Relaxed structures from a DFT study of Cr on Ba's site in BaTiO3 (R3m)

They can include metastable forms and reference structures, such as a clean host or a free molecule. Learned potentials proposed many of the starting structures, and made any amorphous part.

A periodic cell (Ba11CrO36Ti12, charge +4), relaxed in r2SCAN:
60
Lattice="-5.6797 6.5584 -4.6628 2.8399 8.198 4.6628 5.6797 6.5584 -4.6628" pbc="T T T"
O 0.013 13.198 -9.005
Ba 0.035 9.937 -6.989
O 2.885 9.817 -6.919
O -1.417 12.318 -6.883
O 1.473 12.322 -6.894
O 0.073 14.829 -6.89
O -2.953 9.715 -6.768
Ti 0.04 13.181 -6.043
Ti -2.5 8.194 -5.822
Ti 2.698 8.358 -5.792
Ba -2.804 11.494 -4.662
Ba 2.845 11.535 -4.666
O 2.827 6.538 -4.592
O -2.793 6.597 -4.596
Ba 0.061 6.607 -4.603
O -1.461 9.037 -4.561
O 1.427 9.054 -4.615
O 4.32 9.108 -4.559
O 0.019 11.464 -4.577
O -1.393 13.977 -4.601
O 1.497 14 -4.576
O 4.279 13.97 -4.575
Ba 0.033 16.447 -4.607
O 2.888 16.429 -4.604
O 1.384 18.822 -4.573
Ti 2.97 5.061 -3.576
Ti 2.898 14.671 -3.555
Ti 0.059 10.018 -3.419
Ti 5.448 9.973 -3.374
Ba 2.844 8.222 -2.415
Ba -0.018 3.412 -2.297
O 1.432 5.783 -2.265
Ba -2.791 8.194 -2.293
O -4.169 10.698 -2.259
O -1.417 10.746 -2.254
O 1.409 10.692 -2.295
O 4.244 10.714 -2.259
Ba 0.064 13.133 -2.338
Ba 5.676 13.143 -2.308
O 2.866 13.15 -2.267
O 1.493 15.615 -2.287
O 4.376 15.62 -2.252
O -1.363 5.783 -2.247
O 0.028 8.204 -2.237
O -2.795 13.32 -2.051
O -1.508 15.603 -1.964
Ti 0.017 6.582 -1.296
Ti -2.849 11.329 -1.068
Ti 2.834 11.67 -1.056
Ba 0.006 9.884 0.032
O 1.448 12.343 0.027
O 4.248 12.316 0.033
O 0.119 4.837 0.106
O 1.462 7.408 0.084
O 2.852 9.871 0.061
O -1.345 12.312 0.076
Ti 2.865 8.231 0.8
Ti -0.115 13.232 1.072
O 1.575 8.999 2.603
Cr 2.86 8.256 3.433

A periodic cell (Ba11CrO36Ti12, charge +2, atomic moments summing to 1.8 μB), relaxed in r2SCAN:
60
Lattice="-5.6797 6.5584 -4.6628 2.8399 8.198 4.6628 5.6797 6.5584 -4.6628" pbc="T T T"
Ba -0.008 9.847 -6.989
O 1.411 17.14 -6.985
O -2.877 9.746 -6.897
O 2.894 9.764 -6.92
O 1.434 12.25 -6.937
O -1.419 12.257 -6.903
O 0.002 14.688 -6.879
Ti -0.021 13.111 -5.977
Ti -2.707 8.24 -5.84
Ti 2.703 8.249 -5.847
Ba 0.002 6.572 -4.659
O 4.464 8.733 -4.682
Ba 2.849 11.479 -4.653
O -2.809 6.478 -4.575
O 2.834 6.481 -4.577
O -1.476 8.98 -4.615
O 1.503 8.981 -4.627
O 0.01 11.395 -4.583
O -1.428 13.923 -4.558
O 1.454 13.903 -4.597
O 4.251 13.921 -4.608
O 2.836 16.334 -4.581
Ba -0.009 16.391 -4.626
O 1.418 18.799 -4.622
Ti 2.832 14.725 -3.631
Ti -2.955 5.014 -3.534
Ti -0.032 9.955 -3.414
Ti 5.681 9.956 -3.388
Ba 0.01 3.422 -2.413
O -1.4 5.744 -2.277
O 1.414 5.753 -2.259
O 0.018 8.15 -2.263
Ba -2.854 8.198 -2.32
Ba 2.862 8.18 -2.34
O -1.378 10.614 -2.291
O 1.427 10.631 -2.286
O 4.272 10.58 -2.341
O -2.846 13.001 -2.272
Ba -0.028 13.148 -2.307
O 2.856 13.053 -2.263
Ba 5.685 13.141 -2.299
O 1.354 15.547 -2.269
O 4.333 15.55 -2.27
Ti -0.022 6.578 -1.267
Ti 2.777 11.565 -1.153
Ti -2.84 11.625 -1.092
Cr 0.004 0.945 -0.646
O 1.231 2.164 -0.008
Ba 2.832 4.91 0.009
Ba -0.017 9.841 0.03
O -1.409 12.253 0.049
O 1.449 12.264 -0.001
O 4.291 12.282 0.038
O 0.01 4.811 0.063
O 1.421 7.393 0.112
O 2.847 9.775 0.118
Ti 2.841 8.158 1.042
Ti 5.722 13.18 1.086
O 1.628 8.96 2.636
O 4.068 8.953 2.645

A periodic cell (Ba11CrO36Ti12, atomic moments summing to 3.5 μB), relaxed in r2SCAN:
60
Lattice="-5.6797 6.5584 -4.6628 2.8399 8.198 4.6628 5.6797 6.5584 -4.6628" pbc="T T T"
Ba -0.027 9.841 -6.955
O -2.848 9.806 -6.871
O 2.859 9.813 -6.875
O -1.388 12.303 -6.872
O 1.437 12.296 -6.905
O 0.035 14.761 -6.854
O 1.482 17.288 -6.889
Ti 0.033 13.102 -5.981
Ba -0.012 6.555 -4.658
O 4.513 8.713 -4.665
Ba -2.841 11.48 -4.65
O -2.803 6.536 -4.568
O -1.334 9.021 -4.557
O 1.53 8.97 -4.587
O 0.045 11.433 -4.577
Ba 2.851 11.48 -4.645
O 1.459 13.935 -4.579
O 4.255 13.942 -4.57
Ba -0.013 16.385 -4.641
O 2.858 16.375 -4.578
O -4.162 9.056 -4.515
O -1.45 13.939 -4.508
O 1.432 18.764 -4.534
Ti 5.741 9.742 -3.587
Ti 2.798 14.752 -3.561
Ti -0.088 9.915 -3.483
Ba -0.005 3.314 -2.356
Ba 2.88 8.172 -2.36
O 1.425 5.773 -2.283
Ba -2.83 8.21 -2.304
O 4.216 10.631 -2.286
O -1.395 10.707 -2.301
Ba -0.034 13.147 -2.3
Ba 5.64 13.085 -2.347
O 1.376 15.572 -2.269
O -1.378 5.769 -2.23
O 0.026 8.182 -2.222
O 1.448 10.663 -2.242
O 2.836 13.089 -2.245
O 4.272 15.582 -2.235
Ti -0.009 6.57 -1.25
Ti 2.817 11.467 -1.253
Ti -0.055 16.389 -1.189
Ti 5.567 16.45 -1.207
Ti -2.933 11.553 -1.09
Ba -0.014 9.846 0.017
O 5.874 14.661 0.025
O -0.008 4.803 0.075
O 1.458 7.344 0.097
O 2.853 9.809 0.074
O -1.379 12.265 0.106
O 1.404 12.307 0.084
O 4.327 12.318 0.076
Ti 2.814 8.206 1.061
Ti 5.696 13.13 1.106
Ti -0.064 13.155 1.065
O 1.405 9.018 2.36
O 4.174 9.058 2.557
O 2.767 6.755 2.695
Cr 2.38 8.448 3.935

A periodic cell (Ba11CrO36Ti12, charge +1, atomic moments summing to 2.6 μB), relaxed in r2SCAN:
60
Lattice="-5.6797 6.5584 -4.6628 2.8399 8.198 4.6628 5.6797 6.5584 -4.6628" pbc="T T T"
Ba -0.014 9.843 -6.98
O 1.42 17.157 -6.958
O -2.866 9.76 -6.891
O 2.881 9.764 -6.937
O 1.431 12.245 -6.929
O -1.426 12.257 -6.896
O -0.002 14.687 -6.861
Ti -0.033 13.119 -5.951
Ti -2.748 8.262 -5.807
Ba -0.005 6.566 -4.653
O 4.462 8.793 -4.707
Ba 2.854 11.474 -4.651
O -2.805 6.466 -4.576
O 2.827 6.48 -4.573
O -4.33 8.796 -4.575
O -1.434 8.98 -4.616
O 1.516 8.975 -4.639
O 0.014 11.393 -4.583
Ba -2.844 11.474 -4.641
O 1.447 13.899 -4.591
O 4.256 13.92 -4.602
O 2.837 16.329 -4.577
O 1.419 18.795 -4.609
O -1.432 13.925 -4.549
Ti 2.821 14.728 -3.613
Ti -2.978 5.005 -3.529
Ti -0.024 9.941 -3.424
Ti 5.717 9.941 -3.412
Ba 0.001 3.413 -2.412
O 4.279 10.573 -2.353
O -1.398 5.736 -2.265
O 1.417 5.735 -2.27
O 0.023 8.144 -2.264
Ba -2.854 8.193 -2.319
Ba 2.868 8.181 -2.341
O -1.375 10.608 -2.291
O 1.435 10.624 -2.292
O -2.836 13 -2.271
Ba -0.031 13.148 -2.301
O 2.857 13.053 -2.266
Ba 5.687 13.133 -2.299
O 1.344 15.552 -2.263
O 4.294 15.556 -2.268
Ti -0.02 6.573 -1.258
Ti 2.782 11.558 -1.156
Ti 5.581 16.423 -1.216
Ti -2.861 11.619 -1.099
Cr 0.003 0.969 -0.667
Ba -0.007 9.83 0.026
Ba 5.664 9.834 0.032
O 1.453 12.253 -0.004
O 4.289 12.27 0.036
O 0.026 4.826 0.066
O 1.425 7.372 0.084
O 2.843 9.777 0.097
O -1.409 12.242 0.052
Ti 2.798 8.179 1.066
Ti 5.721 13.187 1.098
O 1.512 8.898 2.535
O 4.079 9.005 2.6

A periodic cell (Ba11CrO36Ti12, charge +3, atomic moments summing to 0.9 μB), relaxed in r2SCAN:
60
Lattice="-5.6797 6.5584 -4.6628 2.8399 8.198 4.6628 5.6797 6.5584 -4.6628" pbc="T T T"
O 0.217 13.288 -8.92
Ba 0.027 9.93 -6.986
O 2.879 9.821 -6.911
O -1.411 12.32 -6.888
O 1.483 12.319 -6.868
O 0.067 14.848 -6.852
O -2.934 9.744 -6.808
Ti 0.034 13.187 -6.033
Ti 2.725 8.336 -5.82
Ba -2.798 11.512 -4.653
Ba 2.839 11.539 -4.664
O 2.883 6.533 -4.603
O -2.747 6.566 -4.589
Ba 0.053 6.614 -4.61
O -1.528 9.021 -4.591
O 1.432 9.037 -4.615
O 4.329 9.11 -4.556
O 0.011 11.45 -4.576
O -1.391 13.981 -4.599
O 1.483 14.001 -4.578
O 4.271 13.975 -4.572
O 2.881 16.444 -4.612
Ba 0.027 16.456 -4.61
O 1.396 18.847 -4.58
Ti 2.97 5.05 -3.571
Ti 2.881 14.682 -3.559
Ti 0.058 9.998 -3.428
Ti 5.46 9.962 -3.371
Ba 2.852 8.224 -2.391
Ba -0.003 3.373 -2.301
O 1.442 5.788 -2.269
Ba -2.798 8.196 -2.306
O -4.17 10.699 -2.266
O -1.417 10.73 -2.265
O 1.402 10.679 -2.306
O 4.255 10.721 -2.273
Ba 0.022 13.146 -2.326
O 2.853 13.156 -2.266
Ba 5.68 13.154 -2.324
O 1.459 15.621 -2.298
O 4.349 15.625 -2.252
O -1.354 5.773 -2.234
O 0.021 8.194 -2.239
O -2.809 13.311 -2.092
Ti 0.025 6.568 -1.289
Ti 0.252 16.373 -1.21
Ti -2.839 11.366 -1.101
Ti 2.836 11.662 -1.052
Ba 0.019 9.877 0.034
O 2.871 9.867 0.048
O 1.459 12.325 0.036
O 4.253 12.327 0.027
O 0.128 4.831 0.104
O 1.474 7.416 0.085
O -1.336 12.299 0.082
Ti 2.877 8.234 0.872
Ti -0.116 13.225 1.084
O 1.542 9.027 2.541
O 4.125 9.02 2.664
Cr 2.761 8.233 3.556

A periodic cell (Ba11CrO36Ti12, charge +4), relaxed in r2SCAN:
60
Lattice="-5.6797 6.5584 -4.6628 2.8399 8.198 4.6628 5.6797 6.5584 -4.6628" pbc="T T T"
O -0.025 12.944 -9.067
Ba -0.027 9.877 -6.946
O 1.354 17.11 -6.947
O -2.901 9.81 -6.832
O 2.88 9.831 -6.831
O 1.406 12.342 -6.836
O -1.425 12.37 -6.816
Ti -2.69 8.303 -5.763
Ti 2.654 8.326 -5.763
Ti -0.008 12.906 -5.611
Ba -0.017 6.622 -4.601
O 4.456 8.816 -4.571
O -1.485 9.049 -4.56
O 1.459 9.057 -4.567
Ba 2.829 11.527 -4.565
O -1.396 14.011 -4.579
O 1.362 14.003 -4.646
O 4.214 14.011 -4.555
O 1.383 18.849 -4.572
O -2.796 6.539 -4.489
O 2.773 6.553 -4.503
O -0.019 11.486 -4.539
O 2.814 16.393 -4.524
Ti 2.835 14.811 -3.577
Ti 2.945 5.087 -3.493
Ti 5.671 10.148 -3.463
Ti -3.015 5.095 -3.446
Ti -0.021 9.9 -3.216
Ba -0.004 3.51 -2.401
Ba 2.809 8.236 -2.279
Ba -2.856 8.257 -2.265
O 4.289 10.528 -2.306
O -2.845 13.028 -2.263
O -1.41 5.825 -2.194
O 1.384 5.831 -2.186
O -0.009 8.251 -2.226
O -1.394 10.668 -2.226
O 1.39 10.667 -2.247
O 2.832 13.099 -2.249
Ba -0.024 13.199 -2.191
Ba 5.684 13.228 -2.216
O 1.33 15.607 -2.213
O 4.296 15.621 -2.212
Ti -0.039 6.617 -1.211
Ti 2.8 11.667 -1.063
Ti -2.835 11.701 -1.025
Cr -0.022 1.069 -0.647
O 1.45 12.312 0.044
O 1.182 2.258 0.112
Ba 2.808 4.938 0.087
O -0.015 4.996 0.089
Ba -0.004 9.91 0.124
Ba 5.67 9.945 0.111
O -1.409 12.284 0.112
O 4.253 12.329 0.051
O 1.429 7.468 0.166
O 2.854 9.816 0.2
Ti 2.835 8.198 1.086
O 1.603 9.04 2.714
O 4.055 9.039 2.738

A periodic cell (Ba11CrO36Ti12, charge +3, atomic moments summing to 0.9 μB), relaxed in r2SCAN:
60
Lattice="-5.6797 6.5584 -4.6628 2.8399 8.198 4.6628 5.6797 6.5584 -4.6628" pbc="T T T"
Ba 0.004 9.836 -6.978
O 2.869 9.738 -6.887
O 1.499 12.183 -6.947
O 1.371 17.147 -6.902
Ti -3 8.092 -5.718
Ti -0.002 13.061 -5.659
O -4.144 9.036 -4.69
O -0.009 11.432 -4.68
O -1.371 13.841 -4.699
O 1.402 13.909 -4.676
O -2.767 6.533 -4.639
O 3.103 6.482 -4.566
O 4.337 8.707 -4.563
O 1.454 8.945 -4.6
O -1.353 8.989 -4.629
Ba 2.824 11.446 -4.603
O 4.247 13.895 -4.646
O 2.784 16.386 -4.606
Cr 4.806 6.998 -3.913
Ti -0.015 9.686 -3.561
Ti 2.748 14.833 -3.47
Ti -2.909 5.016 -3.419
Ti 5.673 9.932 -3.387
Ti 2.605 4.915 -3.316
O 4.341 5.786 -2.528
O 5.61 7.988 -2.515
O 0.111 18.081 -2.399
Ba -0.061 3.224 -2.26
O -1.457 5.68 -2.328
O 1.384 5.707 -2.282
Ba -2.906 8.15 -2.319
O -0.035 8.163 -2.305
O 4.297 10.545 -2.315
O -1.39 10.592 -2.341
O 1.448 10.643 -2.271
O -2.868 12.965 -2.316
O 2.852 13.05 -2.289
Ba -0.01 13.115 -2.277
Ba 5.671 13.119 -2.31
O 1.465 15.508 -2.342
O 4.277 15.53 -2.252
O -1.383 15.553 -2.335
Ba 2.704 8.256 -2.129
Ti -2.587 11.418 -1.285
Ti 2.713 11.528 -1.179
Ti 5.611 16.4 -1.219
Ti -0.094 6.613 -1.041
O -2.649 14.538 -0.137
O -0.06 4.817 0.046
Ba 2.813 4.898 0.036
O 1.347 7.283 0.016
Ba 0.026 9.811 0.038
O -1.428 12.148 0
O 1.484 12.229 0.017
O 4.406 12.315 0.018
Ba 2.799 14.708 0.023
O 2.849 9.724 0.112
Ba 5.599 9.785 0.051
Ti 2.784 8.252 1.335
O 1.398 8.954 2.31

A periodic cell (Ba11CrO36Ti12, charge +2, atomic moments summing to 1.8 μB), relaxed in r2SCAN:
60
Lattice="-5.6797 6.5584 -4.6628 2.8399 8.198 4.6628 5.6797 6.5584 -4.6628" pbc="T T T"
O 1.456 12.259 -6.987
O 1.419 17.102 -7.001
O 2.839 9.836 -6.949
O -1.389 12.128 -6.872
Ti 2.734 8.298 -5.846
Ti -0.145 12.931 -5.779
O -1.35 13.857 -4.72
O 1.436 13.939 -4.657
Ba -0.025 6.532 -4.627
O 3.574 6.783 -4.568
O 1.471 8.931 -4.619
O -1.465 9.016 -4.576
O 4.302 9.138 -4.625
O 0.034 11.419 -4.627
Ba 2.786 11.486 -4.627
O 4.276 13.904 -4.616
O 2.868 16.303 -4.563
O 1.443 18.73 -4.629
Cr 5.205 7.58 -4.328
Ti 2.74 14.734 -3.572
Ti -3.02 4.956 -3.501
Ti -0.17 9.784 -3.456
Ti 5.629 10.125 -3.407
Ti 2.8 4.786 -3.325
O 5.471 7.988 -2.621
O -1.312 15.477 -2.386
O 2.772 3.242 -2.265
Ba -0.027 3.333 -2.348
O 1.513 5.776 -2.34
Ba -2.929 8.167 -2.336
O -0.016 8.185 -2.276
O -1.38 10.604 -2.32
O 1.471 10.661 -2.253
O 4.32 10.694 -2.293
O -2.846 13.024 -2.283
Ba -0.052 13.062 -2.323
O 2.843 13.091 -2.284
O 1.407 15.549 -2.273
Ba 2.793 17.965 -2.297
O -1.374 5.763 -2.249
Ba 2.748 8.223 -2.223
Ba 5.713 13.222 -2.201
O 4.363 15.54 -2.193
Ti -0.123 6.617 -1.162
Ti 2.709 11.542 -1.165
Ti -0.1 16.175 -1.213
Ti -2.883 11.643 -1.071
O 1.081 2.029 -0.088
Ba -0.04 9.845 0.03
Ba 5.642 9.817 0.008
O -1.402 12.25 0.042
O 1.458 12.271 0.02
O 0.057 14.697 0.021
O 0.065 4.949 0.052
Ba 2.801 4.936 0.054
O 1.448 7.429 0.101
O 2.903 9.826 0.068
O 4.374 12.425 0.063
Ti 2.746 8.285 1.208
O 1.569 9.083 2.388

A periodic cell (Ba11CrO36Ti12, charge +2, atomic moments summing to 1.8 μB), relaxed in r2SCAN:
60
Lattice="-5.6797 6.5584 -4.6628 2.8399 8.198 4.6628 5.6797 6.5584 -4.6628" pbc="T T T"
Ba -0.023 9.814 -6.9
O 2.84 9.824 -6.939
O 1.436 12.28 -6.902
O 0.018 14.748 -6.872
O -1.403 12.278 -6.836
O 1.488 17.298 -6.842
Ti 0.042 13.091 -6.007
Ti 2.735 8.281 -5.885
Ti -2.857 8.102 -5.672
O 4.48 8.921 -4.717
Ba 2.856 11.457 -4.673
O 1.556 8.904 -4.603
O -1.394 9.004 -4.575
O 0.05 11.39 -4.551
Ba -2.834 11.502 -4.61
O 1.445 13.943 -4.567
O 4.222 13.95 -4.552
Ba -0.017 16.359 -4.643
O 2.862 16.401 -4.571
O -2.781 6.563 -4.543
O -4.14 9.132 -4.468
O -1.44 13.963 -4.462
O 1.45 18.724 -4.48
Ti 5.734 9.772 -3.617
Ti 2.826 14.636 -3.542
Ti -0.111 9.912 -3.438
Ba 0.003 3.338 -2.367
Ba 2.928 8.157 -2.413
O 2.778 3.31 -2.26
O 1.457 5.814 -2.341
Ba -2.842 8.172 -2.266
O -1.404 10.691 -2.29
O 4.196 10.68 -2.28
Ba 5.62 13.044 -2.346
Ba -0.061 13.136 -2.285
O 2.793 13.128 -2.271
O -1.368 5.754 -2.239
O 0.01 8.176 -2.238
O 1.443 10.655 -2.25
O 1.224 15.615 -2.23
O 4.292 15.551 -2.212
Ti 0.017 6.54 -1.295
Ti 2.805 11.447 -1.261
Ti -2.947 11.398 -0.974
O 6.389 14.742 -0.176
O 1.454 7.382 0.034
Ba -0.028 9.836 0.004
O 2.885 9.854 0.036
Ba 2.828 14.731 0.012
O 0.044 4.877 0.065
O -1.386 12.295 0.075
O 1.39 12.316 0.071
O 4.379 12.416 0.058
Ti 2.78 8.226 0.935
Ti -0.07 13.095 1.079
Ti 5.723 12.95 1.25
O 1.454 9.074 2.273
O 2.643 6.858 2.709
O 3.94 9.056 2.881
Cr 2.344 8.329 3.678

A periodic cell (Ba11CrO36Ti12, charge +1, atomic moments summing to 2.7 μB), relaxed in r2SCAN:
60
Lattice="-5.6797 6.5584 -4.6628 2.8399 8.198 4.6628 5.6797 6.5584 -4.6628" pbc="T T T"
Ba 0.032 9.837 -6.976
O -2.859 9.818 -6.88
O 2.893 9.771 -6.9
O -1.436 12.282 -6.925
O 1.394 12.284 -6.897
O -0.015 14.75 -6.878
Ti -0.009 13.101 -6.009
Ba 2.834 11.493 -4.686
Ba 0.016 16.395 -4.664
O 2.786 6.514 -4.56
O -1.546 8.943 -4.583
O 1.349 9.001 -4.601
O -0.039 11.404 -4.602
O 1.451 13.946 -4.588
O 4.242 13.929 -4.597
O 2.84 16.364 -4.598
O 4.126 9.081 -4.49
Ti 5.571 9.749 -3.619
Ti 2.853 14.717 -3.617
Ti 0.093 9.895 -3.503
Ba -2.892 8.191 -2.361
Ba 0.045 13.102 -2.379
O -1.433 5.805 -2.317
Ba 2.824 8.172 -2.322
O 1.402 10.638 -2.322
O -4.166 10.721 -2.286
O -1.449 10.72 -2.252
O 2.863 13.091 -2.27
Ba 5.746 13.114 -2.302
O -1.4 15.589 -2.339
O 4.409 15.566 -2.268
O 1.374 5.766 -2.229
O -0.019 8.181 -2.239
O 4.233 10.668 -2.234
O 1.43 15.582 -2.236
O -2.697 13.337 -1.939
Ti -0.045 6.551 -1.291
Ti -2.815 11.473 -1.187
Ti 2.941 11.529 -1.206
Ti 5.715 16.39 -1.192
Ti 0.132 16.462 -1.227
O 1.109 2.142 -0.074
O -0.434 14.662 -0.083
Ba 2.831 4.92 0.004
Ba 0.008 9.832 -0.008
O 4.228 12.282 0.042
O 1.327 12.382 0.041
Ba 2.871 14.75 -0.008
O -0.007 4.802 0.066
O 4.205 7.351 0.07
O 2.786 9.814 0.068
O 7.037 12.255 0.092
O 1.426 7.377 0.177
O -1.414 12.158 0.159
Ti 2.863 8.196 1.022
Ti -0.108 13.084 1.039
Ti 5.794 13.172 1.085
Ba 2.836 11.535 2.275
O 1.686 9.035 2.742
Cr 3.347 8.487 3.827

A periodic cell (Ba11CrO36Ti12, atomic moments summing to 3.4 μB), relaxed in r2SCAN:
60
Lattice="-5.6797 6.5584 -4.6628 2.8399 8.198 4.6628 5.6797 6.5584 -4.6628" pbc="T T T"
O 2.852 9.808 -6.863
O -2.83 9.872 -6.887
Ba -0.057 9.865 -6.899
O 1.429 12.295 -6.879
O -1.424 12.324 -6.791
O -0.006 14.803 -6.845
O 1.472 17.274 -6.83
Ti 2.733 8.26 -5.763
Ti -0.11 13.066 -5.769
Ti -3.036 8.182 -5.69
O -2.807 6.571 -4.552
Ba -0.038 6.566 -4.569
O 1.433 9.004 -4.566
O -4.233 9.054 -4.56
O 0.005 11.524 -4.559
O 4.28 13.945 -4.6
O 1.519 18.976 -4.553
O 2.989 6.559 -4.539
O -1.396 9.062 -4.518
O 4.265 9.071 -4.526
Ba 2.774 11.475 -4.548
O -1.423 13.957 -4.536
O 1.453 13.99 -4.524
O 2.842 16.436 -4.542
Ti 2.72 4.903 -3.365
Ti -3.033 5.01 -3.447
Ti 5.542 9.699 -3.384
Ti -0.113 9.796 -3.385
Ti 2.695 14.78 -3.388
O 1.444 5.761 -2.268
Ba 2.792 8.189 -2.255
O 4.289 10.635 -2.25
Ba 5.532 13.034 -2.338
Ba -0.065 3.27 -2.22
O -1.402 5.774 -2.217
Ba -2.92 8.188 -2.234
O -0.003 8.255 -2.248
O -1.413 10.689 -2.225
O 1.448 10.684 -2.192
Ba -0.066 13.14 -2.229
O 2.835 13.117 -2.225
O -1.356 15.634 -2.226
O 1.467 15.575 -2.239
O 4.317 15.574 -2.191
O -2.824 13.205 -2.106
Ti -0.146 6.511 -1.057
Ti -2.898 11.439 -1.076
Ti 2.699 11.508 -1.075
Cr 7.638 14.258 -0.62
Ba 2.774 4.923 0.118
O 0.003 4.97 0.052
Ba -0.038 9.836 0.107
O 2.835 9.846 0.138
Ba 5.629 9.865 0.1
O -1.35 12.287 0.145
O 1.457 12.296 0.082
O 4.313 12.337 0.118
O 1.462 7.421 0.16
Ti 2.791 8.22 1.187
O 1.505 8.982 2.543

A periodic cell (Ba11CrO36Ti12, charge +1, atomic moments summing to 2.6 μB), relaxed in r2SCAN:
60
Lattice="-5.6797 6.5584 -4.6628 2.8399 8.198 4.6628 5.6797 6.5584 -4.6628" pbc="T T T"
O 2.855 9.81 -6.872
O -2.828 9.871 -6.899
Ba -0.056 9.863 -6.881
O 1.432 12.292 -6.874
O -0.011 14.791 -6.85
O -1.417 12.33 -6.796
O 1.458 17.283 -6.821
Ti 2.728 8.282 -5.795
Ti -0.102 13.049 -5.776
Ti -3.043 8.159 -5.678
O -2.816 6.571 -4.551
Ba -0.035 6.568 -4.565
O -4.234 9.047 -4.556
O 1.451 8.977 -4.567
O 0.012 11.523 -4.557
Ba 2.775 11.477 -4.557
O 4.277 13.944 -4.604
O -1.399 9.066 -4.518
O 4.266 9.054 -4.529
O -1.445 13.947 -4.499
O 1.446 13.989 -4.521
O 2.828 16.448 -4.54
O 1.569 19.022 -4.521
Ti -3.033 5.002 -3.451
Ti 5.536 9.689 -3.386
Ti -0.12 9.797 -3.389
Ti 2.684 14.757 -3.374
Ti 2.726 4.85 -3.342
O 1.466 5.779 -2.31
Ba 2.802 8.178 -2.262
O 4.283 10.631 -2.259
Ba 5.526 13.033 -2.336
Ba -0.056 3.282 -2.208
O -1.405 5.774 -2.232
Ba -2.921 8.183 -2.228
O -0.01 8.274 -2.248
O -1.437 10.724 -2.226
O 1.442 10.685 -2.196
Ba -0.079 13.145 -2.217
O 2.827 13.12 -2.227
O -1.366 15.628 -2.213
O 1.467 15.575 -2.237
O 4.321 15.574 -2.202
Ti -0.158 6.515 -1.063
Ti -2.903 11.385 -1.052
Ti 2.697 11.518 -1.089
Cr 7.662 14.282 -0.604
O 0.007 4.978 0.039
O 5.96 14.691 0.015
Ba 2.771 4.927 0.113
Ba -0.045 9.843 0.102
O 2.825 9.841 0.137
Ba 5.62 9.846 0.098
O -1.353 12.295 0.14
O 1.469 12.294 0.079
O 4.33 12.329 0.112
O 1.447 7.429 0.16
Ti 2.788 8.249 1.146
O 1.543 8.998 2.586
O 2.735 6.725 2.66

A periodic cell (Ba11CrO36Ti12, charge +3, atomic moments summing to 0.9 μB), relaxed in r2SCAN:
60
Lattice="-5.6797 6.5584 -4.6628 2.8399 8.198 4.6628 5.6797 6.5584 -4.6628" pbc="T T T"
O -0.015 12.922 -9.018
O -2.891 9.828 -6.851
Ba -0.026 9.87 -6.922
O 1.347 17.108 -6.943
O 2.87 9.842 -6.842
O 1.408 12.335 -6.819
O -1.436 12.358 -6.811
Ti -2.734 8.31 -5.784
Ti 2.696 8.325 -5.78
Ti -0.02 12.919 -5.592
Ba -0.019 6.622 -4.607
O 4.425 8.857 -4.577
O -1.493 9.047 -4.565
O 1.468 9.049 -4.573
Ba 2.829 11.527 -4.565
O -1.383 14.01 -4.58
O 1.36 13.999 -4.644
O 4.213 14.012 -4.555
O 1.379 18.836 -4.569
O -2.793 6.532 -4.479
O 2.772 6.546 -4.496
O -0.021 11.493 -4.529
O 2.811 16.387 -4.521
Ti 2.838 14.807 -3.563
Ti 2.962 5.084 -3.477
Ti 5.663 10.133 -3.479
Ti -3.021 5.091 -3.432
Ti -0.025 9.892 -3.233
Ba -0.006 3.491 -2.41
Ba -2.862 8.247 -2.27
Ba 2.834 8.238 -2.266
O 4.286 10.541 -2.303
O 1.383 10.66 -2.261
O -2.847 13.006 -2.259
O 2.826 13.101 -2.258
O -1.407 5.819 -2.187
O 1.383 5.831 -2.18
O -0.003 8.249 -2.231
O -1.399 10.655 -2.224
Ba -0.036 13.214 -2.173
Ba 5.689 13.243 -2.207
O 1.33 15.608 -2.216
O 4.296 15.618 -2.218
Ti -0.033 6.617 -1.203
Ti 2.806 11.664 -1.059
Ti -2.833 11.687 -1.021
Cr -0.012 1.044 -0.602
O 1.445 12.308 0.041
O 4.244 12.323 0.04
O 1.216 2.303 0.102
O -0.011 5.005 0.094
Ba 2.821 4.951 0.087
Ba 0 9.912 0.127
Ba 5.657 9.934 0.113
O -1.409 12.271 0.119
O 1.427 7.472 0.171
O 2.85 9.827 0.158
Ti 2.825 8.255 1.117
O 1.587 9.045 2.649
O 4.087 9.045 2.67
